Computed properties of ZrNb3O8 (Pmmm)

This crystal was built from ZrTi3O8 (Pmmm; itself made from TiO2 by substitution) by replacing Ti by Hf, then replacing Hf by Nb.

VASP relaxed the cell in PBEsol, with PBE PAW potentials (O, Zr_sv, Nb_sv), a 520 eV cutoff, Gaussian smearing of 0.1 eV. A copy was also relaxed with the machine-learned potential MACE-MPA-0.

Computing times, on virtual CPUs of a shared server
Method | k-points | One run
PBEsol (VASP) | 10×5×5 | 4 min on 2 CPUs
r2SCAN (VASP) | 10×5×5 | 3.4 min on 4 CPUs
MACE-MPA-0 | n/a | under 1 s on 1 CPU
One run is the wall time to compute the 12-atom cell from scratch, at fixed geometry with those k-points, plus any analysis of its bands, orbitals and charges, which differs between methods.

A machine-learned potential finds that this structure, once disturbed, distorts and gains at least 14 meV per atom. The density of states is a broadened average over interpolated bands, and can be 20% or more from the value at the Fermi level itself.

Property | PBEsol | MACE-MPA-0
Formation energy (eV/atom) | −2.813 | −2.779
Volume per atom (Å³) | 11.97 | 12.52
Bulk modulus (GPa) | n/a | 214
Density of states within 0.4 eV of E_F (states/eV per atom) | 0.49 | n/a

It has no band gap in PBEsol, and the states at the Fermi level are mainly Nb d.

At 0 K, MACE-MPA-0 finds it unstable, with imaginary vibration in a supercell of 24 atoms (down to 74i cm⁻¹).

The crystal is orthorhombic, Pmmm (No. 47), with a = 3.017 Å, b = 6.869 Å, c = 6.928 Å. Its sites are O 2o (1/2, 0.294, 0), 2r (0, 1/2, 0.303), 2p (1/2, 0.208, 1/2), 2q (0, 0, 0.207); Nb 1b (1/2, 0, 0), 1c (0, 0, 1/2), 1h (1/2, 1/2, 1/2); Zr 1e (0, 1/2, 0).